Computed properties of Lu4S5O3 (Cm)

This crystal was modelled from LuO2 (C2/m) by replacing 62.5% of the O by S in an ordered pattern.

How was it computed?
Our DFT code relaxed the cell in HSE06, with our DFT code's soft PAW datasets, plane waves to 420 eV, Gaussian smearing of 0.02 eV, and energies, forces and stresses corrected to twice the k-points along each axis by r2SCAN's change. A copy was also relaxed with r2SCAN (our DFT code) and the machine-learned potential MACE-MPA-0+D3(BJ).

Computing times, on virtual CPUs of a shared AMD EPYC server
Method | k-points | One run
HSE06 (our DFT code) | 4×3×4 | 83 s on 2 CPUs
r2SCAN (our DFT code) | 7×4×7 | 3.2 min on 1 CPU
r2SCAN+D4 (our DFT code) | 7×4×7 | 95 s on 1 CPU
SCAN+rVV10 (VASP) | 7×4×7 | not given
DD-RSH-CAM (our DFT code) | 4×2×4 | 1.7 min on 2 CPUs
MACE-MPA-0+D3(BJ) | n/a | under 1 s on 1 CPU
One run is the wall time to compute the 12-atom cell from scratch, at fixed geometry with those k-points, plus any analysis of its bands, orbitals and charges, which differs between methods. One run of DD-RSH-CAM (our DFT code) leaves out the run for its permittivity. Semilocal runs correct the energies, forces and stresses of HSE06 (our DFT code) for a coarse k-mesh, and a single run's time leaves them out.

The cell's proportions changed by 23% as it relaxed. The formation energy's elemental references include the S8 molecule. The HSE06 k-mesh is coarse, which can put its gap about 0.05 eV off.

Where are the atoms?
Monoclinic, Cm (No. 8), with a = 16.880 Å, b = 3.779 Å, c = 7.969 Å, β = 116.2°
S 2a (0.5711, 0, 0.454), 2a (0.0728, 0, 0.909), 2a (0.9173, 0, 0.074), 2a (0.7688, 0, 0.193), 2a (0.2723, 0, 0.653)
O 2a (0.4028, 0, 0.560), 2a (0.6938, 0, 0.275), 2a (0.2219, 0, 0.792)
Lu 2a (0.8993, 0, 0.705), 2a (0.3974, 0, 0.287), 2a (0.6621, 0, 0.818), 2a (0.1203, 0, 0.280)

What does the calculation predict?
Property | HSE06 | r2SCAN | MACE-MPA-0+D3(BJ)
Band gap (eV) | 3.38 | 2.58 | n/a
Formation energy (eV/atom) | −2.225 | −2.330 | −2.312
Volume per atom (Å³) | 19.01 | 18.81 | 18.45
Bulk modulus (GPa) | 86 | 87 | 79

In HSE06 the gap is indirect.

What is known of its stability?
At 0 K, PBEsol in our DFT code finds no imaginary vibration at the zone centre.